Relaxed structures: Ti3In

In Ti3In, one In atom in 6 was replaced by Au or Bi. All runs used one cell of 24 atoms, in which the atoms and the lattice relaxed.

Au substituting for In in Ti3In (P63/mmc), 1 in 6, relaxed in r2SCAN:
{"group": "R32", "cell": {"a": 10.146, "c": 14.352}, "sites": [["Au", "3b", 0, 0, 0.5], ["In", "6c", 0, 0, 0.1652], ["In", "9d", 0, 0.3329, 0], ["Ti", "9d", 0, 0.8286, 0], ["Ti", "9e", 0, 0.5008, 0.5], ["Ti", "18f", 0.0008, 0.8351, 0.3335], ["Ti", "18f", 0.0023, 0.5006, 0.1667]]}

Au substituting for In in Ti3In (P63/mmc), 1 in 6, relaxed in PBEsol:
{"group": "R32", "cell": {"a": 10.037, "c": 14.24}, "sites": [["Au", "3a", 0, 0, 0], ["In", "6c", 0, 0, 0.3354], ["In", "9e", 0, 0.3325, 0.5], ["Ti", "9d", 0, 0.5015, 0], ["Ti", "9e", 0, 0.8272, 0.5], ["Ti", "18f", 0.0009, 0.8348, 0.8335], ["Ti", "18f", 0.0024, 0.5014, 0.6666]]}

Au substituting for In in Ti3In (P63/mmc), 1 in 6, relaxed in r2SCAN+SOC:
{"group": "R32", "cell": {"a": 10.14, "c": 14.35}, "sites": [["Au", "3b", 0, 0, 0.5], ["In", "6c", 0, 0, 0.1652], ["In", "9d", 0, 0.3329, 0], ["Ti", "9d", 0, 0.8286, 0], ["Ti", "9e", 0, 0.5007, 0.5], ["Ti", "18f", 0.0008, 0.8353, 0.3336], ["Ti", "18f", 0.0026, 0.5007, 0.1668]]}

Au substituting for In in Ti3In (P63/mmc), 1 in 6, relaxed in HSE06:
{"group": "R32", "cell": {"a": 10.12, "c": 14.321}, "sites": [["Au", "3a", 0, 0, 0], ["In", "6c", 0, 0, 0.3347], ["In", "9e", 0, 0.3331, 0.5], ["Ti", "9d", 0, 0.4989, 0], ["Ti", "9e", 0, 0.8305, 0.5], ["Ti", "18f", 0.0007, 0.836, 0.8333], ["Ti", "18f", 0.0017, 0.4991, 0.6668]]}

Bi substituting for In in Ti3In (P63/mmc), 1 in 6, relaxed in r2SCAN:
{"group": "R32", "cell": {"a": 10.239, "c": 14.326}, "sites": [["Bi", "3b", 0, 0, 0.5], ["In", "6c", 0, 0, 0.167], ["In", "9d", 0, 0.3335, 0], ["Ti", "9d", 0, 0.8337, 0], ["Ti", "9e", 0, 0.4999, 0.5], ["Ti", "18f", 0.0006, 0.8305, 0.3319], ["Ti", "18f", 0.0024, 0.5038, 0.833]]}

Bi substituting for In in Ti3In (P63/mmc), 1 in 6, relaxed in PBEsol:
{"group": "R32", "cell": {"a": 10.136, "c": 14.199}, "sites": [["Bi", "3a", 0, 0, 0], ["In", "6c", 0, 0, 0.3327], ["In", "9e", 0, 0.3336, 0.5], ["Ti", "9d", 0, 0.5008, 0], ["Ti", "9e", 0, 0.8333, 0.5], ["Ti", "18f", 0.0003, 0.8293, 0.8321], ["Ti", "18f", 0.0024, 0.5047, 0.3331]]}

Bi substituting for In in Ti3In (P63/mmc), 1 in 6, relaxed in r2SCAN+SOC:
{"group": "R32", "cell": {"a": 10.234, "c": 14.324}, "sites": [["Bi", "3a", 0, 0, 0], ["In", "6c", 0, 0, 0.333], ["In", "9e", 0, 0.3335, 0.5], ["Ti", "9d", 0, 0.4999, 0], ["Ti", "9e", 0, 0.8338, 0.5], ["Ti", "18f", 0.0006, 0.8306, 0.8319], ["Ti", "18f", 0.0024, 0.5036, 0.333]]}

Bi substituting for In in Ti3In (P63/mmc), 1 in 6, relaxed in HSE06:
{"group": "R32", "cell": {"a": 10.205, "c": 14.282}, "sites": [["Bi", "3a", 0, 0, 0], ["In", "6c", 0, 0, 0.3332], ["In", "9e", 0, 0.3333, 0.5], ["Ti", "9d", 0, 0.4993, 0], ["Ti", "9e", 0, 0.8343, 0.5], ["Ti", "18f", 0.0011, 0.8321, 0.8321], ["Ti", "18f", 0.0018, 0.5022, 0.333]]}
